Relaxed structures: AgCNS

Shear strain was applied to AgCNS between [010] and [100]. The strain is the decrease of the right angle between them, in hundredths of a radian. Only the atoms relaxed in the strained cells.

AgCNS (C2/c), relaxed in optB86b-vdW (VASP) (doubtful: it relaxed to a cell whose proportions differ from the given one's by over 8%):
{"group": "C2/c", "cell": {"a": 8.494, "b": 8.084, "c": 8.058, "beta": 92.77}, "sites": [["Ag", "8f", 0.0953, 0.1433, 0.0949], ["C", "8f", 0.1412, 0.3957, 0.6172], ["N", "8f", 0.0568, 0.2989, 0.5499], ["S", "8f", 0.2423, 0.0341, 0.7904]]}

AgCNS (C2/c), relaxed in r2SCAN (our DFT code) (doubtful: it relaxed to a cell whose proportions differ from the given one's by over 8%):
{"group": "C2/c", "cell": {"a": 8.726, "b": 8.076, "c": 8.14, "beta": 94.05}, "sites": [["Ag", "8f", 0.0956, 0.1427, 0.0995], ["C", "8f", 0.1425, 0.3934, 0.6106], ["N", "8f", 0.0573, 0.2977, 0.548], ["S", "8f", 0.2391, 0.0311, 0.802]]}

AgCNS (C2/c), relaxed in LDA (SIESTA):
{"group": "C2/c", "cell": {"a": 9.108, "b": 7.57, "c": 7.557, "beta": 95.83}, "sites": [["Ag", "8f", 0.092, 0.1386, 0.1006], ["C", "8f", 0.1535, 0.4105, 0.5932], ["N", "8f", 0.0693, 0.3015, 0.529], ["S", "8f", 0.2291, 0.0603, 0.8146]]}

AgCNS (C2/c), +1.5% shear strain between [010] and [100], relaxed in PBEsol (our DFT code) (doubtful):
{"group": "P-1", "cell": {"a": 5.984, "b": 6.073, "c": 7.799, "alpha": 84.37, "beta": 84.43, "gamma": 80.83}, "sites": [["Ag", "2i", 0.044, 0.7684, 0.1015], ["Ag", "2i", 0.2332, 0.9506, 0.3976], ["C", "2i", 0.2511, 0.4479, 0.5953], ["C", "2i", 0.4471, 0.2497, 0.0958], ["N", "2i", 0.2372, 0.6337, 0.5347], ["N", "2i", 0.3658, 0.7624, 0.9672], ["S", "2i", 0.184, 0.271, 0.1847], ["S", "2i", 0.2742, 0.1872, 0.6816]]}

AgCNS (C2/c), +1.5% shear strain between [010] and [100], relaxed in r2SCAN (our DFT code) (doubtful: it relaxed to a cell whose proportions differ from the given one's by over 8%):
{"group": "P-1", "cell": {"a": 5.9, "b": 5.989, "c": 8.139, "alpha": 87.0, "beta": 87.07, "gamma": 85.6}, "sites": [["Ag", "2i", 0.0453, 0.7617, 0.0997], ["Ag", "2i", 0.2384, 0.9512, 0.4007], ["C", "2i", 0.2519, 0.4647, 0.6103], ["C", "2i", 0.4636, 0.25, 0.111], ["N", "2i", 0.2407, 0.645, 0.5487], ["N", "2i", 0.3548, 0.76, 0.9528], ["S", "2i", 0.2065, 0.2688, 0.1994], ["S", "2i", 0.2718, 0.2099, 0.6967]]}

AgCNS (C2/c), +1.5% shear strain between [010] and [100], relaxed in HSE06 (our DFT code):
{"group": "P-1", "cell": {"a": 6.167, "b": 6.259, "c": 8.273, "alpha": 82.85, "beta": 82.91, "gamma": 80.17}, "sites": [["Ag", "2i", 0.0437, 0.7467, 0.1], ["Ag", "2i", 0.2538, 0.9459, 0.3934], ["C", "2i", 0.2454, 0.4575, 0.5948], ["C", "2i", 0.4574, 0.2448, 0.0956], ["N", "2i", 0.2372, 0.6364, 0.5364], ["N", "2i", 0.3618, 0.7615, 0.9638], ["S", "2i", 0.1997, 0.2578, 0.1814], ["S", "2i", 0.2605, 0.2026, 0.679]]}

AgCNS (C2/c), +1.5% shear strain between [010] and [100], relaxed in LDA (SIESTA):
{"group": "P-1", "cell": {"a": 5.862, "b": 5.95, "c": 7.564, "alpha": 85.88, "beta": 85.94, "gamma": 79.9}, "sites": [["Ag", "2i", 0.0441, 0.7698, 0.0999], ["Ag", "2i", 0.2311, 0.9522, 0.4003], ["C", "2i", 0.2577, 0.4386, 0.5955], ["C", "2i", 0.4374, 0.2566, 0.0962], ["N", "2i", 0.2332, 0.631, 0.5327], ["N", "2i", 0.3691, 0.7676, 0.9698], ["S", "2i", 0.1694, 0.2888, 0.1892], ["S", "2i", 0.29, 0.1727, 0.6858]]}

AgCNS (C2/c), +3% shear strain between [010] and [100], relaxed in PBEsol (our DFT code) (doubtful):
{"group": "P-1", "cell": {"a": 5.94, "b": 6.118, "c": 7.799, "alpha": 84.34, "beta": 84.46, "gamma": 80.83}, "sites": [["Ag", "2i", 0.0414, 0.7694, 0.1011], ["Ag", "2i", 0.2336, 0.9477, 0.3969], ["C", "2i", 0.2517, 0.4485, 0.5953], ["C", "2i", 0.4468, 0.2489, 0.0964], ["N", "2i", 0.2369, 0.6335, 0.536], ["N", "2i", 0.3654, 0.7622, 0.9679], ["S", "2i", 0.1825, 0.2692, 0.1864], ["S", "2i", 0.2758, 0.1889, 0.6804]]}

AgCNS (C2/c), +3% shear strain between [010] and [100], relaxed in r2SCAN (our DFT code) (doubtful: it relaxed to a cell whose proportions differ from the given one's by over 8%):
{"group": "P-1", "cell": {"a": 5.855, "b": 6.033, "c": 8.139, "alpha": 86.97, "beta": 87.1, "gamma": 85.59}, "sites": [["Ag", "2i", 0.0438, 0.7617, 0.1001], ["Ag", "2i", 0.2385, 0.9493, 0.401], ["C", "2i", 0.2527, 0.4653, 0.6101], ["C", "2i", 0.4631, 0.249, 0.1114], ["N", "2i", 0.2411, 0.6449, 0.5495], ["N", "2i", 0.3547, 0.7604, 0.9534], ["S", "2i", 0.2048, 0.2672, 0.201], ["S", "2i", 0.2732, 0.2116, 0.6956]]}

AgCNS (C2/c), +3% shear strain between [010] and [100], relaxed in HSE06 (our DFT code):
{"group": "P-1", "cell": {"a": 6.121, "b": 6.305, "c": 8.273, "alpha": 82.83, "beta": 82.94, "gamma": 80.17}, "sites": [["Ag", "2i", 0.0319, 0.7469, 0.0902], ["Ag", "2i", 0.2574, 0.9348, 0.3851], ["C", "2i", 0.2453, 0.4572, 0.5954], ["C", "2i", 0.4595, 0.2447, 0.0966], ["N", "2i", 0.2356, 0.6348, 0.5364], ["N", "2i", 0.3588, 0.7602, 0.9636], ["S", "2i", 0.2007, 0.2559, 0.1839], ["S", "2i", 0.2624, 0.2044, 0.6801]]}

AgCNS (C2/c), +3% shear strain between [010] and [100], relaxed in LDA (SIESTA):
{"group": "P-1", "cell": {"a": 5.819, "b": 5.993, "c": 7.564, "alpha": 85.85, "beta": 85.97, "gamma": 79.9}, "sites": [["Ag", "2i", 0.0422, 0.7701, 0.0999], ["Ag", "2i", 0.2312, 0.9503, 0.4001], ["C", "2i", 0.2581, 0.4393, 0.5951], ["C", "2i", 0.437, 0.256, 0.0966], ["N", "2i", 0.2335, 0.6312, 0.5341], ["N", "2i", 0.3689, 0.768, 0.971], ["S", "2i", 0.1679, 0.2881, 0.1909], ["S", "2i", 0.2905, 0.1744, 0.684]]}

AgCNS (C2/c), +4.5% shear strain between [010] and [100], relaxed in PBEsol (our DFT code) (doubtful):
{"group": "P-1", "cell": {"a": 5.895, "b": 6.163, "c": 7.799, "alpha": 84.31, "beta": 84.49, "gamma": 80.82}, "sites": [["Ag", "2i", 0.0387, 0.7702, 0.1005], ["Ag", "2i", 0.2337, 0.9445, 0.396], ["C", "2i", 0.2523, 0.4491, 0.5955], ["C", "2i", 0.4467, 0.2481, 0.0972], ["N", "2i", 0.2367, 0.6334, 0.5373], ["N", "2i", 0.3648, 0.7621, 0.9683], ["S", "2i", 0.1812, 0.2675, 0.1884], ["S", "2i", 0.2773, 0.1907, 0.6793]]}

AgCNS (C2/c), +4.5% shear strain between [010] and [100], relaxed in optB86b-vdW (VASP) (doubtful: it relaxed to a cell whose proportions differ from the given one's by over 8%):
{"group": "P-1", "cell": {"a": 5.73, "b": 5.995, "c": 8.058, "alpha": 87.89, "beta": 88.1, "gamma": 87.18}, "sites": [["Ag", "2i", 0.0448, 0.7617, 0.0969], ["Ag", "2i", 0.2387, 0.9481, 0.407], ["C", "2i", 0.2574, 0.4652, 0.6162], ["C", "2i", 0.4614, 0.2512, 0.1188], ["N", "2i", 0.2434, 0.6444, 0.5519], ["N", "2i", 0.3558, 0.7595, 0.9518], ["S", "2i", 0.203, 0.2715, 0.214], ["S", "2i", 0.2812, 0.2138, 0.706]]}

AgCNS (C2/c), +4.5% shear strain between [010] and [100], relaxed in r2SCAN (our DFT code) (doubtful: it relaxed to a cell whose proportions differ from the given one's by over 8%):
{"group": "P-1", "cell": {"a": 5.81, "b": 6.078, "c": 8.139, "alpha": 86.93, "beta": 87.14, "gamma": 85.59}, "sites": [["Ag", "2i", 0.0421, 0.7618, 0.1002], ["Ag", "2i", 0.2383, 0.9472, 0.4011], ["C", "2i", 0.2535, 0.4658, 0.61], ["C", "2i", 0.4627, 0.2478, 0.112], ["N", "2i", 0.2413, 0.6447, 0.5503], ["N", "2i", 0.3544, 0.761, 0.9538], ["S", "2i", 0.2033, 0.2656, 0.2027], ["S", "2i", 0.2747, 0.2134, 0.6946]]}

AgCNS (C2/c), +4.5% shear strain between [010] and [100], relaxed in HSE06 (our DFT code):
{"group": "P-1", "cell": {"a": 6.075, "b": 6.351, "c": 8.273, "alpha": 82.8, "beta": 82.96, "gamma": 80.16}, "sites": [["Ag", "2i", 0.0284, 0.747, 0.0878], ["Ag", "2i", 0.2564, 0.928, 0.3804], ["C", "2i", 0.2454, 0.4578, 0.5959], ["C", "2i", 0.4598, 0.2441, 0.0985], ["N", "2i", 0.2345, 0.6339, 0.5364], ["N", "2i", 0.3578, 0.7595, 0.9626], ["S", "2i", 0.1997, 0.2541, 0.1867], ["S", "2i", 0.2639, 0.2068, 0.681]]}

AgCNS (C2/c), +4.5% shear strain between [010] and [100], relaxed in LDA (SIESTA):
{"group": "P-1", "cell": {"a": 5.775, "b": 6.037, "c": 7.564, "alpha": 85.82, "beta": 86.0, "gamma": 79.89}, "sites": [["Ag", "2i", 0.0398, 0.7707, 0.0999], ["Ag", "2i", 0.2312, 0.9485, 0.3998], ["C", "2i", 0.2585, 0.4401, 0.5948], ["C", "2i", 0.437, 0.2554, 0.097], ["N", "2i", 0.2338, 0.6316, 0.5356], ["N", "2i", 0.3685, 0.7685, 0.9721], ["S", "2i", 0.1668, 0.2875, 0.1926], ["S", "2i", 0.2911, 0.1763, 0.6821]]}
